Orthorhombic GaB2N3 from first principles

GaB2N3 was derived from AlB2N3 (Fmm2; itself made from BN by substitution) by replacing Al by Ga.

How was it computed?
The geometry is from r2SCAN+rVV10 (our DFT code, 500 eV cutoff) under symmetry constraints. Single-point runs followed with vdW-DF-cx (Quantum ESPRESSO). Values from rVV10 (our DFT code) follow a separate relaxation.

Computing times, on virtual CPUs of a shared Intel Xeon (Granite Rapids) server
Method | k-points | One run
r2SCAN+rVV10 (our DFT code) | 7×7×7 | 49 s on 1 CPU
r2SCAN+rVV10 (VASP) | 7×7×7 | not given
rVV10 (our DFT code) | 7×7×7 | 33 s on 1 CPU
vdW-DF-cx (Quantum ESPRESSO) | 7×7×7 | not given
LAK (VASP) | 7×7×7 | not given
One run is the wall time to compute the 6-atom cell from scratch, at fixed geometry with those k-points, plus any analysis of its bands, orbitals and charges, which differs between methods.

A machine-learned potential finds that this structure, once disturbed, distorts and gains at least 54 meV per atom.

Where are the atoms?
The crystal is orthorhombic (Fmm2). Its primitive cell in POSCAR format:
GaB2N3
1.0
0 4.0823 2.3485
3.2007 0 2.3485
3.2007 4.0823 0
B N Ga
2 3 1
Direct
0.9988 0.3339 0.6661
0.3339 0.9988 0.0012
0.279 0.279 0.721
0.6667 0.0537 0.9463
0.0537 0.6667 0.3333
0.6681 0.6681 0.3319

Ga has 3 N at 1.82 to 1.83 Å; B has 3 N at 1.45 to 1.47 Å.

What does the calculation predict?
Property | Method and value
Band gap (eV) | r2SCAN+rVV10 gives 3.32, rVV10 gives 2.89, vdW-DF-cx gives 2.80
Formation energy (eV/atom) | r2SCAN+rVV10 gives −0.943, rVV10 gives −0.837
Volume per atom (Å³) | r2SCAN+rVV10 gives 10.23, rVV10 gives 10.70
Harmonic-mean electron mass (m_e) | r2SCAN+rVV10 gives 0.553, rVV10 gives 0.554
Harmonic-mean hole mass (m_e) | r2SCAN+rVV10 gives 1.09, rVV10 gives 1.13
Highest TO phonon at Γ (cm⁻¹) | rVV10 gives 1184

In r2SCAN+rVV10 the gap is indirect; the valence edge is mainly N p; the conduction edge is mainly B p.

What is known of its stability?
At 0 K, rVV10 finds almost no stiffness against one strain.